Relaxed structures: BaLaCoO4

In BaLaCoO4, every O atom was replaced by S or Se. Each began in the structure of BaLaCoO4, and the atoms and the lattice relaxed within its symmetry.

BaLaCoO4 (I4mm), spin-polarized, relaxed in PBEsol (our DFT code):
{"group": "I4mm", "cell": {"a": 3.752, "c": 13.658}, "sites": [["Ba", "2a", 0, 0, 0.9992], ["Co", "2a", 0, 0, 0.3417], ["La", "2a", 0, 0, 0.713], ["O", "2a", 0, 0, 0.1937], ["O", "2a", 0, 0, 0.5472], ["O", "4b", 0, 0.5, 0.3443]]}

BaLaCoO4 (I4mm), spin-polarized, relaxed in AM05 (VASP):
{"group": "I4mm", "cell": {"a": 3.752, "c": 13.747}, "sites": [["Ba", "2a", 0, 0, 0.9994], ["Co", "2a", 0, 0, 0.34], ["La", "2a", 0, 0, 0.7133], ["O", "2a", 0, 0, 0.1937], ["O", "2a", 0, 0, 0.5492], ["O", "4b", 0, 0.5, 0.3439]]}

BaLaCoO4 (I4mm), spin-polarized, relaxed in mBEEF (VASP):
{"group": "I4mm", "cell": {"a": 3.792, "c": 14.021}, "sites": [["Ba", "2a", 0, 0, 0.0009], ["Co", "2a", 0, 0, 0.3387], ["La", "2a", 0, 0, 0.7107], ["O", "2a", 0, 0, 0.1931], ["O", "2a", 0, 0, 0.5526], ["O", "4b", 0, 0.5, 0.3437]]}

BaLaCoS4 (I4mm), relaxed in PBEsol (our DFT code):
{"group": "I4mm", "cell": {"a": 4.289, "c": 16.452}, "sites": [["Ba", "2a", 0, 0, 0.0001], ["Co", "2a", 0, 0, 0.318], ["La", "2a", 0, 0, 0.723], ["S", "2a", 0, 0, 0.1885], ["S", "2a", 0, 0, 0.5527], ["S", "4b", 0, 0.5, 0.3505]]}

BaLaCoS4 (I4mm), relaxed in mBEEF (VASP):
{"group": "I4mm", "cell": {"a": 4.446, "c": 16.443}, "sites": [["Ba", "2a", 0, 0, 0], ["Co", "2a", 0, 0, 0.3229], ["La", "2a", 0, 0, 0.7222], ["S", "2a", 0, 0, 0.1926], ["S", "2a", 0, 0, 0.552], ["S", "4b", 0, 0.5, 0.3468]]}

BaLaCoS4 (I4mm), relaxed in HSE06 (our DFT code):
{"group": "I4mm", "cell": {"a": 4.443, "c": 16.097}, "sites": [["Ba", "2a", 0, 0, 0.9987], ["Co", "2a", 0, 0, 0.3268], ["La", "2a", 0, 0, 0.7215], ["S", "2a", 0, 0, 0.1931], ["S", "2a", 0, 0, 0.547], ["S", "4b", 0, 0.5, 0.3481]]}

BaLaCoSe4 (I4mm), unstable to distortion according to a learned potential, relaxed in PBEsol (our DFT code):
{"group": "I4mm", "cell": {"a": 4.429, "c": 17.506}, "sites": [["Ba", "2a", 0, 0, 0.0021], ["Co", "2a", 0, 0, 0.3138], ["La", "2a", 0, 0, 0.7227], ["Se", "2a", 0, 0, 0.1848], ["Se", "2a", 0, 0, 0.5536], ["Se", "4b", 0, 0.5, 0.3532]]}

BaLaCoSe4 (I4mm), unstable to distortion according to a learned potential, relaxed in AM05 (VASP):
{"group": "I4mm", "cell": {"a": 4.434, "c": 17.637}, "sites": [["Ba", "2a", 0, 0, 0.0025], ["Co", "2a", 0, 0, 0.3132], ["La", "2a", 0, 0, 0.7232], ["Se", "2a", 0, 0, 0.1852], ["Se", "2a", 0, 0, 0.5547], ["Se", "4b", 0, 0.5, 0.3523]]}

BaLaCoSe4 (I4mm), unstable to distortion according to a learned potential, relaxed in mBEEF (VASP):
{"group": "I4mm", "cell": {"a": 4.596, "c": 17.475}, "sites": [["Ba", "2a", 0, 0, 0.0016], ["Co", "2a", 0, 0, 0.3188], ["La", "2a", 0, 0, 0.7232], ["Se", "2a", 0, 0, 0.1898], ["Se", "2a", 0, 0, 0.554], ["Se", "4b", 0, 0.5, 0.348]]}

BaLaCoSe4 (I4mm), unstable to distortion according to a learned potential, relaxed in HSE06 (our DFT code):
{"group": "I4mm", "cell": {"a": 4.644, "c": 16.804}, "sites": [["Ba", "2a", 0, 0, 0.9989], ["Co", "2a", 0, 0, 0.3262], ["La", "2a", 0, 0, 0.7224], ["Se", "2a", 0, 0, 0.1911], ["Se", "2a", 0, 0, 0.5464], ["Se", "4b", 0, 0.5, 0.3492]]}
